Orthorhombic Eu2Ag3Si5 from first principles

The starting structure is that of Tb2Rh3Si5 (C2/c), with Tb replaced by Eu, and Rh replaced by Ag.

Method
VASP relaxed the atoms and the lattice in PBE+U, with PBE PAW potentials (Si, Ag, Eu), a 520 eV cutoff, Gaussian smearing of 0.1 eV, U = 6 eV on Eu f and 5×5×5 k-points along the computed cell's own vectors. The spins are collinear and spin–orbit coupling is left out, so no moment has an orbital part. An atom's moment is the part within a sphere round it, so the atoms' moments needn't add up to the cell's. In a test, a search of spin orders like the one below ended with antiparallel spins for three in four known antiferromagnets, and with parallel ones for seven in eight ferromagnets.

Computing times, on virtual CPUs of a shared server
Method | k-points | Work | Runs | Total CPU time
PBE+U (VASP) | 5×5×5 | 1 cell of 20 atoms, relaxed | 5 | 40 h
A total includes any relaxation, mostly from another method's geometry, and further runs for band edges, spin states, other properties or references, whose cells and meshes can differ.

The PBE+U formation energy is against the pure elements, each relaxed by the same method, and has no fitted corrections. In a test on known compounds, such values lay typically 0.05 eV per atom from measured enthalpies, and over 0.18 in one case of ten. It doesn't show whether the crystal is stable against other compounds.

Structure
The crystal is orthorhombic, Ibam (No. 72), with a = 10.450 Å, b = 12.448 Å, c = 6.168 Å. These and the sites are of the conventional cell, and the computed one has 20 atoms.

Element | Site | Position | Spin moment in PBE+U (μB)
Si | 8j | 0.1360, 0.1279, 0 | −0.02
Si | 4b | 0, 1/2, 1/4 | −0.02
Si | 8g | 0, 0.2305, 1/4 | −0.01
Ag | 4a | 0, 0, 1/4 | −0.01
Ag | 8j | 0.3772, 0.1364, 0 | −0.01
Eu | 8j | 0.2380, 0.3782, 0 | 6.72

Results
Net spin moment of the 20-atom cell: PBE+U gives 28.01 μB
Formation energy: PBE+U gives −0.224 eV/atom
Volume: PBE+U gives 20.06 Å³ per atom

In PBE+U the state given has parallel spins, and no gap or one of under 0.1 eV. Its spins started with sizes of 7 μB on Eu. The crystal was first relaxed from a start with parallel spins, and two other patterns of signs were then tried at that geometry. The first state is the one given. The nearest other had antiparallel spins that cancel, and lay within 1 meV per atom of Eu of it, above or below. So small a difference leaves the true order open. The relaxation kept the symmetry of the atoms and their starting spins. Any distortions of under 0.02 Å were then averaged out. The crystal started in the space group C2/c and ended in Ibam.